Computed properties of CuFeI4 (P2/m)

The starting structure is that of CoI2 (P-3m1), with Co replaced by equal parts of Cu and Fe in one ordered arrangement.

How was it computed?
VASP relaxed the cell in rev-vdW-DF2, with PBE PAW potentials (Fe, Cu, I), a 500 eV cutoff, Gaussian smearing of 0.1 eV.

Computing times, on virtual CPUs of a shared server
Method | k-points | One run
rev-vdW-DF2 (VASP) | 6×10×5 | 3.2 min on 12 CPUs
One run is the wall time to compute the 6-atom cell from scratch, at fixed geometry with those k-points, plus any analysis of its bands, orbitals and charges, which differs between methods.

The density of states is a broadened average over interpolated bands, and can be 20% or more from the value at the Fermi level itself. rev-vdW-DF2 often misses the gap of magnetic compounds like this one. The formation energy's elemental references include the I2 molecule. The spins were started parallel, and another order may lie lower. The k-mesh alone can make changes of about 3% in the density of states, so its trend here is hardly resolved.

Where are the atoms?
data_CuFeI4
_symmetry_space_group_name_H-M 'P2/m'
_symmetry_Int_Tables_number 10
_cell_length_a 6.6
_cell_length_b 3.88
_cell_length_c 7.088
_cell_angle_alpha 90
_cell_angle_beta 91.62
_cell_angle_gamma 90
loop_
_atom_site_label
_atom_site_fract_x
_atom_site_fract_y
_atom_site_fract_z
Fe1 0 0 0
Cu1 0 0.5 0.5
I1 0.2507 0.5 0.1551
I2 0.2296 0 0.668

What does the calculation predict?
Property | rev-vdW-DF2
Formation energy (eV/atom) | −0.391
Spin moment per atom (μB) | 0.75
Volume per atom (Å³) | 30.24
Density of states at E_F (states/eV per atom) | 1.02

It has no band gap in rev-vdW-DF2, and the states at the Fermi level are mainly Fe d and I p.